MoW3AlS8 (R3m)

MoW3AlS8 was derived from Mo4AlS8 (F-43m) by replacing 75% of the Mo by W in an ordered pattern.

Structure relaxed by PBEsol in the program VASP. Relaxed separately: the machine-learned potential SevenNet-l3i5.

Computing times, on virtual CPUs of a shared server
Method | k-points | One run
PBEsol (VASP) | 6×6×6 | 96 s on 8 CPUs
SevenNet-l3i5 | n/a | under 1 s on 1 CPU
One run is the wall time to compute the 13-atom cell from scratch, at fixed geometry with those k-points, plus any analysis of its bands, orbitals and charges, which differs between methods.

The density of states is a broadened average over interpolated bands, and can be 20% or more from the value at the Fermi level itself. The orbitals' densities at the program's own Fermi level add up to more than the PBEsol density of states. Two such values in three are over 10% too low, and some by half. The formation energy's elemental references include the S8 molecule.

The crystal is trigonal (R3m). Its primitive cell in fractional coordinates:
a, b, c = 6.847, 6.823, 6.823 Å; α, β, γ = 60°, 60.12°, 60.12°
Al 0.0004 0.9998 0.9998
S 0.1365 0.593 0.1352
S 0.1365 0.1352 0.593
S 0.1365 0.1352 0.1352
S 0.0913 0.6362 0.6362
S 0.6348 0.6356 0.6356
S 0.6348 0.6356 0.0941
S 0.6348 0.0941 0.6356
S 0.5935 0.1355 0.1355
W 0.3967 0.8078 0.3977
W 0.3967 0.3977 0.8078
W 0.3967 0.3977 0.3977
Mo 0.8106 0.3965 0.3965

Property | Method and value
Formation energy (eV/atom) | PBEsol gives −0.833, SevenNet-l3i5 gives −0.747
Volume per atom (Å³) | PBEsol gives 17.37, SevenNet-l3i5 gives 18.07
Bulk modulus (GPa) | SevenNet-l3i5 gives 90
Density of states within 0.4 eV of E_F (states/eV per atom) | PBEsol gives 0.36

It has no band gap in PBEsol, and the states at the Fermi level are mainly W d and Mo d.

At 0 K, SevenNet-l3i5 finds no imaginary vibration at the zone centre. Its PBEsol energy of mixing from Mo4AlS8 and W4AlS8 in the F-43m structure is −4 meV/atom.